Crystal record: KLiFeO2 (Cccm)

The starting structure is that of KNaMnO2 (Cccm), with Mn replaced by Fe, and Na replaced by Li.

VASP relaxed the atoms and the lattice in PBE+U, with PBE PAW potentials (Li_sv, O, K_sv, Fe_pv), a 520 eV cutoff, Gaussian smearing of 0.05 eV, U = 5.3 eV on Fe d and 4×4×3 k-points along the computed cell's own vectors. r2SCAN was run once at that geometry, with no U, from the same starting spins. The spins are collinear and spin–orbit coupling is left out, so no moment has an orbital part. An atom's moment is the part within a sphere round it, so the atoms' moments needn't add up to the cell's. In a test, such moments on V to Ni lay typically 0.2 to 0.4 μB from measured ordered moments. In a test, a search of spin orders like the one below ended with antiparallel spins for three in four known antiferromagnets, and with parallel ones for seven in eight ferromagnets.

Computing times, on virtual CPUs of a shared server
Method | k-points | Work | Runs | Total CPU time
PBE+U (VASP) | 4×4×3 | 1 cell of 20 atoms, relaxed | 8 | 2.9 h
r2SCAN (VASP) | 4×4×3 | 1 cell of 20 atoms, fixed geometry | 1 | 30 min
A total includes any relaxation, mostly from another method's geometry, and further runs for band edges, spin states, other properties or references, whose cells and meshes can differ.

The PBE+U formation energy is against the pure elements, each relaxed by the same method but with no U on Fe. It includes the fitted corrections of Wang et al. (2021) that the Materials Project uses: −0.687 eV for each O and −2.256 eV for each Fe. In a test on known compounds, such values lay typically 0.05 eV per atom from measured enthalpies, and over 0.18 in one case of ten. It doesn't show whether the crystal is stable against other compounds.

Property | Method and value
Net spin moment of the 20-atom cell | PBE+U gives 0.00 μB, r2SCAN gives 0.00 μB
Formation energy | PBE+U gives −1.635 eV/atom
Volume | PBE+U gives 13.83 Å³ per atom

In PBE+U the state given has antiparallel spins that cancel, and a gap at the computed k-points. Its spins started with sizes of 5 μB on Fe. The crystal was first relaxed from a start with parallel spins, and two other patterns of signs were then tried at that geometry. The lower lay 34 meV per atom of Fe below the first state, so it was relaxed in its turn and is the one given. The first had parallel spins, with a net moment of 16.00 μB for this cell. An order that wasn't tried may lie lower. The relaxation kept the symmetry of the atoms and their starting spins. Any distortions of under 0.02 Å were then averaged out.

The crystal is orthorhombic (Cccm). Its 20-atom cell in JSON:
{"lattice_angstrom": [[4.5, -4.4776, 0.0], [4.5, 4.4776, 0.0], [0.0, 0.0, 6.8659]], "species": ["Li", "Li", "Li", "Li", "O", "O", "O", "O", "O", "O", "O", "O", "K", "K", "K", "K", "Fe", "Fe", "Fe", "Fe"], "fractional": [[0.8563, 0.8563, 0.75], [0.1437, 0.1437, 0.75], [0.8563, 0.8563, 0.25], [0.1437, 0.1437, 0.25], [0.1788, 0.8212, 0.25], [0.1788, 0.8212, 0.75], [0.8212, 0.1788, 0.75], [0.8212, 0.1788, 0.25], [0.6587, 0.7952, 0.0], [0.3413, 0.2048, 0.0], [0.7952, 0.6587, 0.5], [0.2048, 0.3413, 0.5], [0.5, 0.0, 0.5], [0.0, 0.5, 0.0], [0.5, 0.5, 0.75], [0.5, 0.5, 0.25], [0.3259, 0.8792, 0.0], [0.8792, 0.3259, 0.5], [0.6741, 0.1208, 0.0], [0.1208, 0.6741, 0.5]]}

Spin moments in μB, in the same order of atoms:
PBE+U: 0.00 0.00 0.00 0.00 0.00 0.00 0.00 0.00 −0.02 0.02 −0.02 0.02 0.00 0.00 0.00 0.00 3.64 3.64 −3.64 −3.64
r2SCAN: 0.00 0.00 0.00 0.00 0.00 0.00 0.00 0.00 −0.03 0.03 −0.03 0.03 0.00 0.00 0.00 0.00 3.42 3.42 −3.42 −3.42